YZr2Rh4Zn (R-3m)

YZr2Rh4Zn was built from ScZr2Rh4Zn (R-3m) by replacing Sc by Y.

VASP relaxed the cell in r2SCAN, with PBE PAW potentials (Zn, Y_sv, Zr_sv, Rh_pv), a 450 eV cutoff, Gaussian smearing of 0.1 eV. That geometry also served for all-electron LDA (FLEUR). A copy was also relaxed with PBEsol (VASP) and the machine-learned potential PET-MAD-S 1.6.

Computing times, on virtual CPUs of a shared Intel Xeon server
Method | k-points | One run
r2SCAN (VASP) | 9×9×9 | not given
r2SCAN (GPAW) | 9×9×9 | 33 min on 8 CPUs
PBEsol (VASP) | 9×9×9 | not given
LDA (FLEUR) | 9×9×9 | not given
TM (VASP) | 9×9×9 | not given
rSCAN (VASP) | 9×9×9 | not given
PET-MAD-S 1.6 | n/a | under 1 s on 1 CPU
One run is the wall time to compute the 8-atom cell from scratch, at fixed geometry with those k-points, plus any analysis of its bands, orbitals and charges, which differs between methods.

The density of states is a broadened average over interpolated bands, and can be 20% or more from the value at the Fermi level itself.

The crystal is trigonal (R-3m). Its primitive cell in fractional coordinates:
a, b, c = 4.56, 4.56, 8.057 Å; α, β, γ = 106.44°, 106.44°, 60°
Y 0 0 0
Zn 0.5 0.5 0.5
Zr 0.2416 0.2416 0.7249
Zr 0.7584 0.7584 0.2751
Rh 0.1253 0.1253 0.3758
Rh 0.8747 0.8747 0.6242
Rh 0.3797 0.3797 0.1392
Rh 0.6203 0.6203 0.8608

Method | Formation energy (eV/atom) | Volume per atom (Å³) | Bulk modulus (GPa) | Density of states at E_F (states/eV per atom)
r2SCAN | −0.801 | 17.14 | n/a | 0.65
PBEsol | −0.719 | 16.74 | n/a | 0.71
PET-MAD-S 1.6 | −0.836 | 17.07 | 145 | n/a
LDA | n/a | n/a | n/a | 0.73

It has no band gap in r2SCAN.

At 0 K, PET-MAD-S 1.6 finds no imaginary vibration in a supercell of 64 atoms.